Relaxed structures: Sn2Pb3SSe4

The amount of In in Sn2Pb3SSe4 was varied, by putting it in place of one Pb atom (site 1 of 3) in cells of 30 and 20 atoms. In each cell the atoms and the lattice relaxed.

Sn2Pb3SSe4 (Cm), relaxed in rev-vdW-DF2 (CP2K):
{"group": "Cm", "cell": {"a": 13.752, "b": 6.141, "c": 9.715, "beta": 134.89}, "sites": [["Pb", "2a", 0.0001, 0, 0.0071], ["Pb", "2a", 0.0977, 0.5, 0.3995], ["Pb", "2a", 0.3888, 0, 0.5908], ["S", "2a", 0.1021, 0, 0.4071], ["Se", "2a", 0.0089, 0.5, 0.0072], ["Se", "2a", 0.201, 0.5, 0.8048], ["Se", "2a", 0.3015, 0, 0.1954], ["Se", "2a", 0.4081, 0.5, 0.6059], ["Sn", "2a", 0.1926, 0, 0.786], ["Sn", "2a", 0.2992, 0.5, 0.1962]]}

In substituting for Pb (site 1 of 3) in Sn2Pb3SSe4 (Cm), 11.1% In, relaxed in r2SCAN (VASP):
30
Lattice="0 -6.8343 -6.8176 0 6.7254 -6.8033 9.0817 -0.0544 -6.8104" pbc="T T T"
Se 6.059 1.309 -16.258
Se 6.068 -2.85 -14.918
Pb 6.027 -0.136 -13.593
Se 2.942 -0.015 -13.535
Sn 6.066 -4.178 -12.356
Sn 3.015 2.602 -12.349
Se 6.063 2.658 -12.265
Pb 3.004 -1.479 -10.926
S 0 -1.397 -10.887
Pb 6.078 5.301 -10.919
S 6.063 -1.466 -10.792
Pb 3.018 -5.598 -9.629
Pb 0 1.205 -9.622
Pb 6.064 1.182 -9.621
Se 3.023 1.363 -9.448
Sn 0 -2.813 -8.327
Sn 6.069 -2.784 -8.328
Sn 3.013 3.995 -8.32
Se 3.014 -2.795 -8.107
Se 0 4.042 -8.06
Pb 3.055 -0.082 -6.783
In 0 6.67 -6.757
Se 6.14 0.039 -6.725
Se 0 0.055 -6.726
Se 0 -4.102 -5.52
Sn 0 2.645 -5.489
Se 3.018 2.712 -5.454
Pb 0 -1.462 -4.116
S 3.018 -1.411 -3.982
Se 0 1.39 -2.597

In substituting for Pb (site 1 of 3) in Sn2Pb3SSe4 (Cm), 11.1% In, relaxed in PBEsol (VASP):
30
Lattice="0 -6.72 -6.6635 0 6.6776 -6.7144 8.9733 -0.0212 -6.689" pbc="T T T"
Se 5.984 1.349 -16.038
Se 5.991 -2.771 -14.675
Se 2.909 -0.014 -13.36
In 0 -0.081 -13.31
Pb 5.952 -0.07 -13.324
Se 5.989 2.684 -12.111
Sn 5.991 -4.009 -12.017
Sn 2.982 2.69 -12.042
S 0 -1.397 -10.738
Pb 2.976 -1.369 -10.682
S 5.987 -1.449 -10.679
Pb 5.997 5.33 -10.707
Pb 2.981 -5.46 -9.399
Pb 5.993 1.238 -9.424
Pb 0 1.284 -9.41
Se 2.989 1.371 -9.349
Sn 0 -2.667 -8.099
Sn 5.993 -2.667 -8.071
Sn 2.98 4.032 -8.096
Se 2.982 -2.75 -7.986
Se 0 4.005 -7.968
Se 0 0.006 -6.672
Se 6.064 0.007 -6.671
Pb 3.022 -0.048 -6.635
Se 0 -4.05 -5.44
Se 2.984 2.705 -5.422
Sn 0 2.699 -5.311
Pb 0 -1.392 -3.999
S 2.987 -1.428 -3.99
Se 0 1.353 -2.623

In substituting for Pb (site 1 of 3) in Sn2Pb3SSe4 (Cm), 11.1% In, relaxed in rev-vdW-DF2 (CP2K):
30
Lattice="0 -6.8752 -6.8214 0 6.827 -6.8685 9.1778 -0.0241 -6.8449" pbc="T T T"
Se 6.12 1.371 -16.406
Se 6.127 -2.825 -15.021
Se 2.98 -0.005 -13.662
In 0 -0.101 -13.613
Pb 6.089 -0.084 -13.631
Se 6.125 2.743 -12.383
Sn 6.129 -4.116 -12.312
Sn 3.049 2.735 -12.335
S 0 -1.403 -10.982
Pb 6.134 5.436 -10.966
Pb 3.044 -1.415 -10.943
S 6.123 -1.449 -10.928
Pb 3.048 -5.596 -9.612
Pb 0 1.295 -9.627
Pb 6.13 1.255 -9.636
Se 3.058 1.395 -9.561
Sn 0 -2.758 -8.298
Sn 6.131 -2.753 -8.269
Sn 3.047 4.098 -8.293
Se 3.051 -2.801 -8.176
Se 0 4.102 -8.161
Pb 3.089 -0.06 -6.786
Se 0 0.021 -6.818
Se 6.198 0.019 -6.817
Se 0 -4.136 -5.554
Se 3.053 2.767 -5.538
Sn 0 2.746 -5.448
Pb 0 -1.434 -4.103
S 3.055 -1.425 -4.083
Se 0 1.387 -2.681

In substituting for Pb (site 1 of 3) in Sn2Pb3SSe4 (Cm), 16.7% In, relaxed in r2SCAN (VASP):
20
Lattice="-2.9782 0.0315 6.797 3.0379 -6.7554 0.0424 6.0917 6.7677 6.8417" pbc="T T T"
Se 3.147 -4.09 1.373
Pb 2.983 -1.387 2.716
S 0.041 -1.417 2.801
Pb 0.015 1.284 3.987
Se 3.071 1.395 4.188
Sn -0.027 -2.64 5.283
Sn 6.044 -2.658 5.356
Se 3.156 -2.731 5.549
Pb 3.046 0.022 6.854
Se -0.03 0.089 6.904
Se 6.178 0.061 6.932
Sn 3.02 -4.022 8.134
Se 3.205 2.749 8.204
Sn 6.062 2.748 8.176
Pb 6.06 -1.333 9.575
S 3.115 -1.349 9.698
Pb 3.087 1.342 10.869
Se 6.145 1.441 11.058
Se 3.19 4.134 12.395
In 6.119 0.069 13.643

In substituting for Pb (site 1 of 3) in Sn2Pb3SSe4 (Cm), 16.7% In, relaxed in PBEsol (VASP):
20
Lattice="-2.977 0.0073 6.684 2.9765 -6.6755 0.039 5.9866 6.6981 6.6593" pbc="T T T"
In 0.004 -0.044 0.071
Se 2.986 -4.019 1.262
S -0.004 -1.394 2.638
Pb 2.994 -1.358 2.682
Pb 0.003 1.276 3.943
Se 2.997 1.394 4.021
Sn -0.004 -2.615 5.288
Sn 5.98 -2.62 5.314
Se 2.973 -2.706 5.393
Se -0.061 0.04 6.705
Pb 2.995 -0.01 6.747
Se 6.056 0.04 6.707
Se 3.005 2.736 7.955
Sn 2.982 -3.936 8.069
Sn 5.989 2.727 8.069
S 2.982 -1.386 9.387
Pb 3.011 5.369 9.367
Pb 3.001 1.327 10.669
Se 5.985 1.421 10.759
Se 2.995 4.041 12.085

In substituting for Pb (site 1 of 3) in Sn2Pb3SSe4 (Cm), 16.7% In, relaxed in rev-vdW-DF2 (CP2K):
20
Lattice="-3.0448 0.0139 6.8504 3.0499 -6.831 0.0361 6.1152 6.8496 6.8282" pbc="T T T"
In -0.005 -0.017 0.031
Se 3.08 -4.122 1.325
S 0.006 -1.417 2.748
Pb 3.045 -1.4 2.728
Pb -0.001 1.304 4.03
Se 3.065 1.411 4.145
Sn -0.012 -2.675 5.369
Sn 6.108 -2.692 5.415
Se 3.062 -2.762 5.534
Pb 3.054 -0.006 6.904
Se 6.19 0.045 6.896
Se -0.062 0.053 6.893
Sn 3.033 -4.04 8.236
Se 3.097 2.788 8.183
Sn 6.107 2.789 8.243
S 3.061 -1.386 9.649
Pb 3.056 5.483 9.584
Pb 3.061 1.356 10.934
Se 6.12 1.443 11.042
Se 3.077 4.151 12.4
